Crystal record: Ba2Pt2ZnCd (C2/m)

This crystal was derived from BaPtZn (P63/mmc) by replacing 50% of the Zn by Cd in an ordered pattern.

The geometry is from r2SCAN (our DFT code, 500 eV cutoff) under symmetry constraints. Values from PBEsol (our DFT code), the machine-learned potential PET-MAD-S 1.6 and BEEF-vdW (VASP) follow a separate relaxation.

Computing times, on virtual CPUs of a shared AMD EPYC server
Method | k-points | One run
r2SCAN (our DFT code) | 10×10×10 | 3.7 min on 8 CPUs
PBEsol (our DFT code) | 10×10×10 | 3.3 min on 4 CPUs
BEEF-vdW (VASP) | 10×10×10 | not given
r2SCAN+SOC (our DFT code) | 10×10×10 | 3 min on 16 CPUs
PET-MAD-S 1.6 | n/a | under 1 s on 1 CPU
One run is the wall time to compute the 12-atom cell from scratch, at fixed geometry with those k-points, plus any analysis of its bands, orbitals and charges, which differs between methods.

BEEF-vdW is a GGA with nonlocal correlation for dispersion forces, fitted with surface chemistry in mind. The density of states is a broadened average over interpolated bands, and can be 20% or more from the value at the Fermi level itself.

data_Ba2Pt2ZnCd
_symmetry_space_group_name_H-M 'C2/m'
_symmetry_Int_Tables_number 12
_cell_length_a 19.802
_cell_length_b 4.516
_cell_length_c 8.065
_cell_angle_alpha 90
_cell_angle_beta 113.99
_cell_angle_gamma 90
loop_
_atom_site_label
_atom_site_fract_x
_atom_site_fract_y
_atom_site_fract_z
Cd1 0.128 0 0.4614
Zn1 0.3776 0 0.0526
Ba1 0 0 0
Ba2 0 0.5 0.5
Ba3 0.2465 0 0.2344
Pt1 0.6268 0 0.2654
Pt2 0.1226 0 0.7985

At 0 K, r2SCAN finds no imaginary vibration at the zone centre.

Method | Formation energy (eV/atom) | Volume per atom (Å³) | Bulk modulus (GPa) | Density of states within 0.4 eV of E_F (states/eV per atom)
r2SCAN | −0.704 | 27.45 | n/a | 0.43
PBEsol | −0.571 | 26.32 | n/a | 0.45
PET-MAD-S 1.6 | −0.721 | 27.22 | 53 | n/a
BEEF-vdW | −0.695 | 28.71 | n/a | 0.44

It has no band gap in r2SCAN.